Relaxed structures: Ir5InAl4

Films of Ir5InAl4 were cut with (110) or (101) faces. Each has the bulk's composition, and bare surfaces. Indices refer to the conventional cell of the ordered crystal (P4/mmm). The in-plane lattice was held at the bulk's, and all atoms relaxed.

Ir5InAl4 (P4/mmm), relaxed in PBEsol:
{"group": "P4/mmm", "cell": {"a": 2.976, "c": 15.835}, "sites": [["Al", "2h", 0.5, 0.5, 0.0958], ["Al", "2h", 0.5, 0.5, 0.2883], ["In", "1d", 0.5, 0.5, 0.5], ["Ir", "1a", 0, 0, 0], ["Ir", "2g", 0, 0, 0.1887], ["Ir", "2g", 0, 0, 0.3781]]}

The (110) surface of Ir5InAl4 (P4/mmm), 8.4 Å film, relaxed in r2SCAN:
40
Lattice="15.8634 0 0 0 4.2175 0 0 0 19.3112" pbc="T T F"
In 7.932 0 6.142
Al 1.499 0 6.382
Al 4.527 0 6.441
Al 11.336 0 6.441
Al 14.365 0 6.382
Ir 0 2.109 6.569
Ir 3.011 2.109 6.576
Ir 6.007 2.109 6.583
Ir 9.856 2.109 6.583
Ir 12.853 2.109 6.576
In 7.932 2.109 8.542
Ir 0 0 8.639
Ir 2.977 0 8.642
Ir 12.886 0 8.642
Al 1.498 2.109 8.57
Al 4.53 2.109 8.591
Al 11.334 2.109 8.591
Al 14.365 2.109 8.57
Ir 5.978 0 8.65
Ir 9.886 0 8.65
Al 1.498 0 10.742
Al 4.53 0 10.72
Al 11.334 0 10.72
Al 14.365 0 10.742
Ir 0 2.109 10.672
Ir 2.977 2.109 10.669
Ir 5.978 2.109 10.661
Ir 9.886 2.109 10.661
Ir 12.886 2.109 10.669
In 7.932 0 10.769
Ir 0 0 12.743
Ir 3.011 0 12.735
Ir 6.007 0 12.728
Ir 9.856 0 12.728
Ir 12.853 0 12.735
Al 1.499 2.109 12.93
Al 4.527 2.109 12.87
Al 11.336 2.109 12.87
Al 14.365 2.109 12.93
In 7.932 2.109 13.169

The (110) surface of Ir5InAl4 (P4/mmm), 8.4 Å film, relaxed in PBEsol:
40
Lattice="15.8353 0 0 0 4.2084 0 0 0 19.3112" pbc="T T F"
In 7.918 0 6.172
Al 1.501 0 6.375
Al 4.532 0 6.429
Al 11.304 0 6.429
Al 14.334 0 6.375
Ir 0 2.104 6.577
Ir 3.011 2.104 6.585
Ir 6.004 2.104 6.598
Ir 9.831 2.104 6.598
Ir 12.824 2.104 6.585
Ir 0 0 8.637
Ir 2.978 0 8.64
Ir 12.857 0 8.64
Al 1.499 2.104 8.578
Al 4.528 2.104 8.6
In 7.918 2.104 8.551
Al 11.308 2.104 8.6
Al 14.337 2.104 8.578
Ir 5.981 0 8.65
Ir 9.855 0 8.65
Al 1.499 0 10.733
Al 4.528 0 10.711
Al 11.308 0 10.711
Al 14.337 0 10.733
Ir 0 2.104 10.674
Ir 2.978 2.104 10.672
Ir 5.981 2.104 10.661
Ir 9.855 2.104 10.661
Ir 12.857 2.104 10.672
In 7.918 0 10.76
Ir 0 0 12.734
Ir 3.011 0 12.727
Ir 6.004 0 12.714
Ir 9.831 0 12.714
Ir 12.824 0 12.727
Al 1.501 2.104 12.936
Al 4.532 2.104 12.882
Al 11.304 2.104 12.882
Al 14.334 2.104 12.936
In 7.918 2.104 13.14

The (101) surface of Ir5InAl4 (P4/mmm), 8.8 Å film, relaxed in r2SCAN:
30
Lattice="16.1413 0 0 0 2.9822 0 0 0 21.2119" pbc="T T F"
Al 0.842 1.491 6.473
Ir 9.72 0 6.974
Al 4.118 1.491 7.025
Ir 12.519 0 7.437
In 7.541 1.491 7.437
Ir 15.424 0 7.63
Ir 2.308 0 7.926
Ir 5.4 0 8.48
Al 10.853 1.491 8.547
Al 13.757 1.491 8.913
Al 0.54 1.491 9.253
Al 3.638 1.491 9.737
Ir 9.173 0 9.822
Ir 12.112 0 10.346
Ir 15.041 0 10.606
In 6.971 1.491 10.606
Ir 1.829 0 10.866
Ir 4.768 0 11.39
Al 10.304 1.491 11.475
Al 13.402 1.491 11.959
Al 0.185 1.491 12.299
Ir 8.541 0 12.732
Al 3.089 1.491 12.664
Ir 11.634 0 13.286
Ir 14.659 0 13.582
Ir 1.422 0 13.775
In 6.4 1.491 13.775
Ir 4.221 0 14.238
Al 9.824 1.491 14.187
Al 13.1 1.491 14.739

The (101) surface of Ir5InAl4 (P4/mmm), 8.8 Å film, relaxed in PBEsol:
30
Lattice="16.1124 0 0 0 2.9758 0 0 0 21.2119" pbc="T T F"
Al 0.853 1.488 6.463
Ir 9.732 0 6.969
Al 4.136 1.488 7.031
Ir 12.5 0 7.427
In 7.562 1.488 7.477
Ir 15.393 0 7.623
Ir 2.315 0 7.933
Ir 5.418 0 8.511
Al 10.846 1.488 8.559
Al 13.733 1.488 8.914
Al 0.538 1.488 9.245
Al 3.638 1.488 9.739
Ir 9.149 0 9.808
Ir 12.089 0 10.353
Ir 15.014 0 10.606
In 6.958 1.488 10.606
Ir 1.827 0 10.858
Ir 4.767 0 11.403
Al 10.278 1.488 11.473
Al 13.379 1.488 11.967
Al 0.183 1.488 12.298
Ir 8.499 0 12.701
Al 3.07 1.488 12.653
Ir 11.601 0 13.279
Ir 14.636 0 13.589
In 6.355 1.488 13.735
Ir 1.417 0 13.785
Ir 4.184 0 14.243
Al 9.78 1.488 14.181
Al 13.064 1.488 14.749
